Relaxed structures: AlSb

One point defect at a time was put into a sheet of AlSb: Al vacancy; Sb vacancy; Al-on-Sb antisite. The perfect cell has 36 atoms. Its lattice was held, and the atoms relaxed.

A sheet of AlSb, relaxed in PBEsol (VASP):
36
Lattice="9.9831 0 0 -4.9916 8.6456 0 0 0 19.218" pbc="T T F"
Sb 0 0 6.517
Sb 3.328 0 6.517
Sb 6.655 0 6.517
Sb -1.664 2.882 6.517
Sb 1.664 2.882 6.517
Sb 4.992 2.882 6.517
Sb -3.328 5.764 6.517
Sb 0 5.764 6.517
Sb 3.328 5.764 6.517
Al 0 1.921 8.638
Al 3.328 1.921 8.638
Al 6.655 1.921 8.638
Al -1.664 4.803 8.638
Al 1.664 4.803 8.638
Al 4.992 4.803 8.638
Al -3.328 7.685 8.638
Al 0 7.685 8.638
Al 3.328 7.685 8.638
Al 1.664 0.961 10.58
Al 4.992 0.961 10.58
Al 8.319 0.961 10.58
Al 0 3.842 10.58
Al 3.328 3.842 10.58
Al 6.655 3.842 10.58
Al -1.664 6.724 10.58
Al 1.664 6.724 10.58
Al 4.992 6.724 10.58
Sb 0 0 12.701
Sb 3.328 0 12.701
Sb 6.655 0 12.701
Sb -1.664 2.882 12.701
Sb 1.664 2.882 12.701
Sb 4.992 2.882 12.701
Sb -3.328 5.764 12.701
Sb 0 5.764 12.701
Sb 3.328 5.764 12.701

A neutral Al vacancy in a sheet of AlSb, 36-atom cell, relaxed in PBEsol (VASP):
35
Lattice="9.9831 0 0 -4.9916 8.6456 0 0 0 19.218" pbc="T T F"
Sb 0 0.14 6.551
Sb -1.543 2.812 6.551
Sb 1.543 2.812 6.551
Sb 4.992 2.897 6.582
Sb 0 5.78 6.577
Sb 3.341 5.756 6.582
Sb 6.642 5.756 6.582
Sb -1.649 8.637 6.577
Sb 1.649 8.637 6.577
Al 3.243 1.973 8.639
Al 6.74 1.973 8.639
Al -1.666 4.704 8.639
Al 1.666 4.704 8.639
Al -3.415 7.733 8.639
Al 3.415 7.733 8.639
Al 4.992 4.803 8.659
Al 0 7.685 8.691
Al 4.992 1.025 10.543
Al 1.439 1.09 10.493
Al 8.544 1.09 10.493
Al 0 3.583 10.493
Al -1.72 6.692 10.543
Al 1.72 6.692 10.543
Al 3.364 3.864 10.619
Al 6.619 3.864 10.619
Al 4.992 6.682 10.619
Sb 3.248 0.046 12.547
Sb 6.735 0.046 12.547
Sb 0 5.671 12.547
Sb 1.717 2.912 12.717
Sb 4.992 2.859 12.734
Sb 8.266 2.912 12.717
Sb -3.308 5.775 12.734
Sb 3.308 5.775 12.734
Sb 4.992 8.585 12.717

A neutral Sb vacancy in a sheet of AlSb, 36-atom cell, relaxed in PBEsol (VASP):
35
Lattice="9.9831 0 0 -4.9916 8.6456 0 0 0 19.218" pbc="T T F"
Sb 4.992 2.882 6.446
Sb 3.128 0.024 6.609
Sb 6.855 0.024 6.609
Sb 1.585 2.697 6.609
Sb 8.398 2.697 6.609
Sb 3.448 5.925 6.609
Sb 6.535 5.925 6.609
Sb 0 5.764 6.667
Al 3.452 1.993 8.634
Al 6.531 1.993 8.634
Al 4.992 4.66 8.634
Al -1.743 4.757 8.579
Al 1.743 4.757 8.579
Al 0 7.777 8.579
Al 0 1.601 8.659
Al -3.605 7.845 8.659
Al 3.605 7.845 8.659
Al 0 3.633 10.466
Al -1.845 6.829 10.466
Al 1.845 6.829 10.466
Al 4.992 0.888 10.622
Al 1.842 1.063 10.607
Al 8.141 1.063 10.607
Al 3.265 3.879 10.622
Al 6.718 3.879 10.622
Al 4.992 6.519 10.607
Sb 0 5.764 12.367
Sb 0 0 12.47
Sb 4.992 2.882 12.621
Sb -1.642 2.915 12.728
Sb 1.642 2.915 12.728
Sb -3.288 5.766 12.728
Sb 3.288 5.766 12.728
Sb -1.646 8.61 12.728
Sb 1.646 8.61 12.728

A neutral Al-on-Sb antisite in a sheet of AlSb, 36-atom cell, relaxed in PBEsol (VASP):
36
Lattice="9.9831 0 0 -4.9916 8.6456 0 0 0 19.218" pbc="T T F"
Sb 4.992 2.882 6.317
Al 0 0 6.398
Sb 0 5.764 6.513
Sb 3.197 0.015 6.602
Sb 6.786 0.015 6.602
Sb 1.612 2.761 6.602
Sb 8.371 2.761 6.602
Sb 3.406 5.869 6.602
Sb 6.577 5.869 6.602
Al 3.502 2.022 8.617
Al 6.481 2.022 8.617
Al 4.992 4.602 8.617
Al -1.622 4.827 8.623
Al 1.622 4.827 8.623
Al 0 7.637 8.623
Al 0 1.672 8.696
Al -3.543 7.809 8.696
Al 3.543 7.809 8.696
Al 0 3.667 10.531
Al -1.816 6.812 10.531
Al 1.816 6.812 10.531
Al 4.992 0.874 10.597
Al 1.865 1.077 10.596
Al 8.118 1.077 10.596
Al 3.253 3.886 10.597
Al 6.73 3.886 10.597
Al 4.992 6.492 10.596
Sb 0 0 12.471
Sb 0 5.764 12.496
Sb 4.992 2.882 12.615
Sb -1.652 2.909 12.753
Sb 1.652 2.909 12.753
Sb -3.299 5.761 12.753
Sb 3.299 5.761 12.753
Sb -1.647 8.622 12.753
Sb 1.647 8.622 12.753
